Relaxed structures: Ta5Rh4Pd

Films of Ta5Rh4Pd with (101) faces were cut to different thicknesses. Each has the bulk's composition, and bare surfaces. Indices refer to the conventional cell of the ordered crystal (P4/mmm). On the tetragonal axes of the simpler crystal in which Rh and Pd aren't told apart, (101) is of the type {501}. The in-plane lattice was held at the bulk's, and all atoms relaxed.

The (101) surface of Ta5Rh4Pd (P4/mmm), 5.6 Å film, relaxed in r2SCAN:
20
Lattice="19.6568 0 0 0 2.842 0 0 0 18.0418" pbc="T T F"
Rh 1.836 1.421 6.241
Ta 11.626 0 6.898
Rh 5.248 1.421 7.085
Ta 15.515 0 7.347
Ta 0.122 0 7.572
Pd 9.506 1.421 7.739
Ta 3.184 0 8.056
Rh 13.432 1.421 8.237
Rh 17.579 1.421 8.306
Ta 7.031 0 8.485
Ta 11.396 0 9.557
Rh 0.848 1.421 9.736
Rh 4.995 1.421 9.805
Ta 15.242 0 9.986
Pd 8.921 1.421 10.303
Ta 18.304 0 10.469
Ta 2.912 0 10.695
Rh 13.178 1.421 10.957
Ta 6.801 0 11.143
Rh 16.591 1.421 11.801

The (101) surface of Ta5Rh4Pd (P4/mmm), 5.6 Å film, relaxed in PBEsol:
20
Lattice="19.5691 0 0 0 2.8259 0 0 0 18.0418" pbc="T T F"
Rh 1.848 1.413 6.473
Ta 11.517 0 6.775
Ta 15.297 0 7.033
Rh 5.145 1.413 7.277
Pd 9.456 1.413 7.74
Ta 0.088 0 7.779
Rh 13.308 1.413 8.098
Rh 17.292 1.413 8.11
Ta 3.092 0 8.313
Ta 7.029 0 8.549
Ta 11.316 0 9.493
Ta 15.252 0 9.729
Rh 1.052 1.413 9.932
Rh 5.036 1.413 9.944
Ta 18.256 0 10.263
Pd 8.888 1.413 10.302
Rh 13.199 1.413 10.765
Ta 3.048 0 11.008
Ta 6.828 0 11.267
Rh 16.497 1.413 11.569

The (101) surface of Ta5Rh4Pd (P4/mmm), 8.4 Å film, relaxed in r2SCAN:
30
Lattice="19.6568 0 0 0 2.842 0 0 0 20.8381" pbc="T T F"
Ta 11.48 0 6.589
Rh 1.82 1.421 6.726
Ta 15.444 0 7.145
Rh 5.469 1.421 7.261
Pd 9.321 1.421 7.61
Ta 19.422 0 7.756
Rh 13.276 1.421 7.994
Ta 3.449 0 8.27
Rh 17.202 1.421 8.578
Ta 7.133 0 8.767
Ta 11.154 0 9.193
Rh 1.35 1.421 9.431
Ta 14.999 0 9.708
Rh 5.152 1.421 9.992
Ta 18.837 0 10.419
Pd 9.008 1.421 10.419
Rh 12.865 1.421 10.847
Ta 3.018 0 11.13
Rh 16.667 1.421 11.407
Ta 6.863 0 11.645
Ta 10.884 0 12.071
Rh 0.815 1.421 12.26
Ta 14.568 0 12.568
Rh 4.741 1.421 12.844
Ta 18.252 0 13.082
Pd 8.696 1.421 13.228
Rh 12.548 1.421 13.577
Ta 2.573 0 13.693
Rh 16.197 1.421 14.112
Ta 6.537 0 14.25

The (101) surface of Ta5Rh4Pd (P4/mmm), 8.4 Å film, relaxed in PBEsol:
30
Lattice="19.5691 0 0 0 2.8259 0 0 0 20.8381" pbc="T T F"
Ta 11.447 0 6.62
Rh 1.795 1.413 6.736
Ta 15.373 0 7.165
Rh 5.449 1.413 7.267
Pd 9.306 1.413 7.633
Ta 19.313 0 7.748
Rh 13.222 1.413 8.036
Ta 3.431 0 8.26
Rh 17.116 1.413 8.611
Ta 7.119 0 8.76
Ta 11.111 0 9.225
Rh 1.33 1.413 9.415
Ta 14.935 0 9.739
Rh 5.126 1.413 9.973
Ta 18.753 0 10.419
Pd 8.968 1.413 10.419
Rh 12.81 1.413 10.865
Ta 3.001 0 11.099
Rh 16.607 1.413 11.423
Ta 6.825 0 11.613
Ta 10.818 0 12.078
Rh 0.82 1.413 12.227
Ta 14.505 0 12.578
Rh 4.715 1.413 12.802
Ta 18.193 0 13.09
Pd 8.63 1.413 13.205
Rh 12.488 1.413 13.571
Ta 2.564 0 13.673
Rh 16.141 1.413 14.102
Ta 6.49 0 14.218
